Relaxed structures: Ge7Si

One point defect at a time was put into Ge7Si: Ge-on-Si antisite; Ge vacancy (site 2 of 5); H interstitial. The perfect cell has 32 atoms. Its lattice was held, and the atoms relaxed.

Ge7Si (Amm2), relaxed in PBEsol (GPAW):
{"group": "Amm2", "cell": {"a": 4.002, "b": 7.994, "c": 11.278}, "sites": [["Ge", "2a", 0, 0, 0.0001], ["Ge", "2b", 0.5, 0, 0.125], ["Ge", "2b", 0.5, 0, 0.6219], ["Ge", "4d", 0, 0.2469, 0.3763], ["Ge", "4e", 0.5, 0.2499, 0.7501], ["Si", "2a", 0, 0, 0.5]]}

A neutral Ge-on-Si antisite in Ge7Si (Amm2), 32-atom cell, relaxed in PBEsol (GPAW):
{"group": "Cmm2", "cell": {"a": 8.003, "b": 15.988, "c": 11.278}, "sites": [["Ge", "2a", 0, 0, 0.5], ["Ge", "2a", 0, 0, 0], ["Ge", "2b", 0, 0.5, 0.9997], ["Ge", "4c", 0.25, 0.25, 0.375], ["Ge", "4c", 0.25, 0.25, 0.8788], ["Ge", "4d", 0.2465, 0.5, 0.376], ["Ge", "4d", 0.2499, 0, 0.875], ["Ge", "4e", 0, 0.1255, 0.6259], ["Ge", "4e", 0, 0.1263, 0.124], ["Ge", "4e", 0, 0.2505, 0.4999], ["Ge", "4e", 0, 0.373, 0.1227], ["Ge", "4e", 0, 0.3768, 0.6235], ["Ge", "8f", 0.2492, 0.3747, 0.7505], ["Ge", "8f", 0.2492, 0.3747, 0.2493], ["Si", "2b", 0, 0.5, 0.4998], ["Si", "4e", 0, 0.2494, 0]]}

A neutral Ge vacancy (site 2 of 5) in Ge7Si (Amm2), 32-atom cell, relaxed in PBEsol (GPAW):
31
Lattice="-8.0034 0 0 4.0017 -7.994 0 0 0 11.2785" pbc="T T T"
Ge -4.002 -7.984 0.002
Ge 0 -6.026 1.375
Ge -4.002 -5.919 1.413
Ge -4.002 -2.034 1.398
Ge 0 -2.029 1.398
Ge -6.003 -2.002 2.837
Ge -2.001 -2.002 2.837
Ge -1.985 -5.986 2.865
Ge 1.985 -5.986 2.865
Ge -1.915 -3.961 4.33
Ge 1.915 -3.961 4.33
Ge -6.045 -0.024 4.328
Ge -1.958 -0.024 4.328
Ge -4.002 -3.978 5.627
Si -4.002 -0.001 5.644
Si 0 -0.191 5.798
Ge 0 -3.644 5.959
Ge -4.002 -6.065 7.032
Ge 0 -5.954 7.026
Ge -4.002 -1.968 7.112
Ge -6.316 -2.04 8.161
Ge -1.687 -2.04 8.161
Ge -1.998 -6.006 8.473
Ge 1.998 -6.006 8.473
Ge -6.027 -3.94 9.841
Ge -1.976 -3.94 9.841
Ge -6.046 -0.1 9.781
Ge -1.958 -0.1 9.781
Si -4.002 -3.962 11.222
Ge -4.002 -0.068 11.194
Si 0 -4.011 11.268

A neutral H interstitial in Ge7Si (Amm2), 32-atom cell, spin-polarized, relaxed in PBEsol (GPAW):
33
Lattice="-8.0034 0 0 4.0017 -7.994 0 0 0 11.2785" pbc="T T T"
Si -4.026 -3.966 0.008
Si -0.024 -4.028 0.008
Ge -4.034 0 0.011
Ge -0.025 0 0.017
Ge -0.029 -5.984 1.414
Ge -3.989 -5.944 1.37
Ge -4.03 -2.01 1.414
Ge 0.013 -2.05 1.369
Ge -2.024 -5.979 2.838
Ge 2.017 -5.934 2.764
Ge -1.984 -2.06 2.764
Ge -6.026 -2.015 2.838
Ge -1.657 0 4.035
Ge -6.082 0 4.243
Ge -2.029 -3.991 4.257
Ge 1.973 -4.003 4.257
H -3.079 0 4.971
Ge -4.034 -3.99 5.657
Ge -0.033 -4.004 5.657
Si -7.967 0 5.703
Si -4.388 0 5.902
Ge -4.036 -6.005 7.057
Ge -0.08 -5.967 7.128
Ge -4.082 -2.027 7.128
Ge -0.035 -1.989 7.057
Ge -2.072 -5.966 8.526
Ge 1.969 -6.008 8.477
Ge -6.074 -2.028 8.526
Ge -2.033 -1.986 8.477
Ge -2.034 -3.963 9.939
Ge 1.968 -4.031 9.939
Ge -6.037 0 9.889
Ge -2.028 0 9.895
